Relaxed structures: HfWO5

In HfWO5, every Hf atom was replaced by Ti, Zr or Sn. Each began in the structure of HfWO5, and the atoms and the lattice relaxed within its symmetry.

TiWO5 (Pmn21), held on the lattice of HfWO5, relaxed in LDA (VASP):
{"group": "Pmn2_1", "cell": {"a": 3.812, "b": 3.871, "c": 13.126}, "sites": [["O", "2a", 0, 0.0064, 0.326], ["O", "2a", 0, 0.4858, 0.848], ["O", "2a", 0, 0.5128, 0.1432], ["O", "2a", 0, 0.9881, 0.9896], ["O", "2a", 0, 0.9975, 0.6964], ["Ti", "2a", 0, 0.9526, 0.1454], ["W", "2a", 0, 0.9489, 0.8513]]}
